HfTaC2 (R3m)

This crystal was modelled from TiSiC2 (R3m; itself made from SiC by substitution) by replacing Si by Ta, then replacing Ti by Hf.

How was it computed?
Structure relaxed by PBE in the program GPAW. Relaxed separately: the machine-learned potential PET-OMAD-S.

Computing times, on virtual CPUs of a shared server
Method | k-points | One run
PBE (GPAW) | 13×13×13 | 3.6 min on 4 CPUs
PET-OMAD-S | n/a | under 1 s on 1 CPU
One run is the wall time to compute the 4-atom cell from scratch, at fixed geometry with those k-points, plus any analysis of its bands, orbitals and charges, which differs between methods.

The density of states is a broadened average over interpolated bands, and can be 20% or more from the value at the Fermi level itself. The formation energy's elemental references include diamond-cubic C. The Fermi velocity is from interpolated bands, which at times puts it 10 to 20% too low.

Where are the atoms?
data_HfTaC2
_symmetry_space_group_name_H-M 'R3m'
_symmetry_Int_Tables_number 160
_cell_length_a 3.492
_cell_length_b 3.492
_cell_length_c 17.122
_cell_angle_alpha 90
_cell_angle_beta 90
_cell_angle_gamma 120
loop_
_atom_site_label
_atom_site_fract_x
_atom_site_fract_y
_atom_site_fract_z
C1 0 0 0.995
C2 0 0 0.5052
Ta1 0 0 0.6245
Hf1 0 0 0.1254

What does the calculation predict?
Property | Method and value
Formation energy (eV/atom) | PBE gives −0.248, PET-OMAD-S gives −0.194
Volume per atom (Å³) | PBE gives 15.07, PET-OMAD-S gives 14.65
Bulk modulus (GPa) | PET-OMAD-S gives 190
Density of states at E_F (states/eV per atom) | PBE gives 0.35
Mean Fermi velocity (10⁵ m/s) | PBE gives 5.1

It has no band gap in PBE, and the states at the Fermi level are mainly Ta d and Hf d.

What has been measured?
A sample of this composition has been made, with a cell that fits Fm-3m (Deadmore, 1966).

What is known of its stability?
At 0 K, PET-OMAD-S finds no imaginary vibration in a supercell of 16 atoms.